Relaxed structures: Sc8ZrN6

The amount of O in Sc8ZrN6 was varied, by putting it in place of one N atom in cells of 45 and 15 atoms. In each cell the atoms and the lattice relaxed.

O substituting for N in Sc8ZrN6 (R-3), 5.56% O, relaxed in r2SCAN:
45
Lattice="2.7869 1.6093 7.9138 -8.3621 -4.8274 0.0004 -0.0002 -9.6545 -0.0002" pbc="T T T"
Zr -5.609 -9.655 0.017
Sc -2.772 -8.018 0.015
Sc -5.575 -6.436 0.001
Sc -5.575 -3.218 0
Sc -2.773 -1.636 0.017
Zr 0 0.001 0
N -7.432 -12.87 1.347
N -4.641 -11.264 1.338
N -7.433 -9.655 1.335
N -1.87 -9.655 1.335
N -4.641 -8.046 1.336
N -7.431 -6.439 1.345
N -1.857 -6.444 1.342
N -4.648 -4.827 1.346
N -1.858 -3.211 1.343
Sc -6.509 -11.28 2.489
Sc -3.705 -9.654 2.486
Sc -6.511 -8.03 2.488
Sc -0.935 -8.035 2.492
Sc -3.726 -6.448 2.489
Sc -6.489 -4.827 2.49
Sc -0.914 -4.826 2.481
Sc -3.727 -3.208 2.49
Sc -0.934 -1.621 2.489
Sc -4.64 -11.251 5.427
Sc -1.863 -9.681 5.418
Sc -4.66 -8.046 5.423
Sc 0.941 -8.046 5.412
Sc -1.864 -6.409 5.418
Sc -4.638 -4.839 5.428
Sc 0.936 -4.837 5.421
Sc -1.872 -3.219 5.429
Sc 0.934 -1.598 5.423
N -3.715 -9.658 6.571
O -0.908 -8.045 6.579
N -3.715 -6.433 6.572
N 1.844 -6.439 6.572
N -0.933 -4.844 6.572
N -3.712 -3.218 6.571
N 1.86 -3.218 6.568
N -0.933 -1.592 6.573
N 1.844 0.003 6.573
Sc -5.574 -9.655 7.911
Sc -5.574 -6.437 7.909
Zr -0.001 -3.218 7.911

O substituting for N in Sc8ZrN6 (R-3), 5.56% O, relaxed in PBEsol:
45
Lattice="2.7664 1.5974 7.8439 -8.3 -4.7918 0.0002 -0.0002 -9.5833 -0.0002" pbc="T T T"
Zr -5.563 -9.584 0.014
Sc -2.753 -7.962 0.013
Sc -5.534 -6.388 0.002
Sc -5.534 -3.195 0
Sc -2.754 -1.621 0.015
Zr 0.001 0.001 0
N -7.376 -12.774 1.339
N -4.606 -11.182 1.332
N -7.378 -9.584 1.328
N -1.856 -9.584 1.329
N -4.607 -7.985 1.33
N -7.376 -6.393 1.338
N -1.843 -6.397 1.335
N -4.615 -4.792 1.339
N -1.843 -3.187 1.335
Sc -6.46 -11.195 2.468
Sc -3.677 -9.583 2.466
Sc -6.462 -7.972 2.467
Sc -0.928 -7.976 2.471
Sc -3.697 -6.4 2.469
Sc -6.441 -4.791 2.469
Sc -0.907 -4.791 2.461
Sc -3.698 -3.184 2.47
Sc -0.927 -1.608 2.468
Sc -4.605 -11.169 5.377
Sc -1.85 -9.609 5.371
Sc -4.626 -7.987 5.374
Sc 0.933 -7.987 5.365
Sc -1.851 -6.362 5.37
Sc -4.604 -4.802 5.378
Sc 0.929 -4.801 5.372
Sc -1.857 -3.195 5.379
Sc 0.928 -1.587 5.373
N -3.688 -9.588 6.509
O -0.902 -7.986 6.513
N -3.689 -6.385 6.509
N 1.831 -6.39 6.509
N -0.926 -4.808 6.509
N -3.684 -3.194 6.508
N 1.848 -3.194 6.505
N -0.927 -1.581 6.509
N 1.831 0.002 6.509
Sc -5.532 -9.584 7.842
Sc -5.532 -6.389 7.84
Zr -0.001 -3.194 7.842

O substituting for N in Sc8ZrN6 (R-3), 5.56% O, relaxed in HSE06:
45
Lattice="2.7805 1.6053 7.8935 -8.3406 -4.8152 -0.0005 -0.0003 -9.6298 -0.0003" pbc="T T T"
Zr -5.594 -9.63 0.014
Sc -2.764 -7.995 0.017
Sc -5.562 -6.42 0.001
Sc -5.562 -3.21 0
Sc -2.765 -1.635 0.018
Zr 0 0.001 0
N -7.411 -12.834 1.348
N -4.626 -11.24 1.339
N -7.419 -9.63 1.337
N -1.87 -9.63 1.336
N -4.627 -8.021 1.337
N -7.41 -6.426 1.347
N -1.851 -6.431 1.345
N -4.64 -4.815 1.348
N -1.851 -3.199 1.345
Sc -6.491 -11.248 2.474
Sc -3.698 -9.63 2.472
Sc -6.493 -8.012 2.474
Sc -0.931 -8.015 2.478
Sc -3.716 -6.43 2.477
Sc -6.474 -4.815 2.476
Sc -0.913 -4.814 2.468
Sc -3.716 -3.201 2.477
Sc -0.931 -1.615 2.475
Sc -4.627 -11.224 5.419
Sc -1.861 -9.656 5.411
Sc -4.646 -8.025 5.416
Sc 0.943 -8.025 5.404
Sc -1.862 -6.392 5.411
Sc -4.627 -4.825 5.42
Sc 0.933 -4.823 5.414
Sc -1.864 -3.211 5.422
Sc 0.933 -1.595 5.415
N -3.707 -9.638 6.548
N -3.707 -6.411 6.549
N 1.836 -6.42 6.55
N -0.932 -4.836 6.549
N -3.699 -3.21 6.549
N 1.859 -3.21 6.546
N -0.932 -1.583 6.55
O -0.899 -8.024 6.55
N 1.837 0.001 6.551
Sc -5.557 -9.629 7.89
Sc -5.557 -6.421 7.888
Zr -0.001 -3.21 7.891

O substituting for N in Sc8ZrN6 (R-3), 16.7% O, relaxed in r2SCAN:
15
Lattice="2.7876 4.8245 -0.001 -5.5749 -0.0002 0.0025 -0.0036 -3.2159 7.8876" pbc="T T T"
Zr -0.035 0 0.009
Sc -2.77 1.635 0.011
Sc 0.016 3.189 0.01
N -1.867 0 1.328
N 0.934 1.613 1.336
N -1.854 3.211 1.337
Sc -3.702 -0.001 2.476
Sc -0.934 1.62 2.488
Sc 1.854 3.205 2.484
Sc -4.659 -1.588 5.398
Sc -1.872 -0.019 5.397
Sc 0.944 1.608 5.392
N -0.948 -1.592 6.555
N -3.735 -0.015 6.556
O -0.906 1.609 6.559

O substituting for N in Sc8ZrN6 (R-3), 16.7% O, relaxed in PBEsol:
15
Lattice="2.7668 4.7902 -0.0008 -5.5335 -0.0001 0.0017 -0.0024 -3.1934 7.8139" pbc="T T T"
Zr -0.03 0 0.009
Sc -2.752 1.62 0.01
Sc 0.014 3.17 0.01
N -1.852 0 1.321
N 0.927 1.602 1.329
N -1.84 3.188 1.329
Sc -3.675 0 2.456
Sc -0.927 1.608 2.466
Sc 1.84 3.183 2.463
Sc -4.622 -1.577 5.347
Sc -1.856 -0.02 5.346
Sc 0.935 1.596 5.342
N -0.938 -1.583 6.487
N -3.704 -0.014 6.488
O -0.901 1.597 6.488

O substituting for N in Sc8ZrN6 (R-3), 16.7% O, relaxed in HSE06:
15
Lattice="2.7818 4.8134 -0.0011 -5.5636 0 0.0026 -0.0037 -3.2086 7.8625" pbc="T T T"
Zr -0.036 0.001 0.005
Sc -2.761 1.633 0.012
Sc 0.02 3.18 0.011
N -1.869 0 1.331
N 0.935 1.615 1.339
N -1.847 3.199 1.34
Sc -3.696 -0.001 2.461
Sc -0.93 1.614 2.472
Sc 1.851 3.2 2.468
Sc -4.654 -1.587 5.39
Sc -1.873 -0.017 5.388
Sc 0.948 1.604 5.384
N -0.951 -1.581 6.528
N -3.733 -0.022 6.529
O -0.897 1.605 6.528
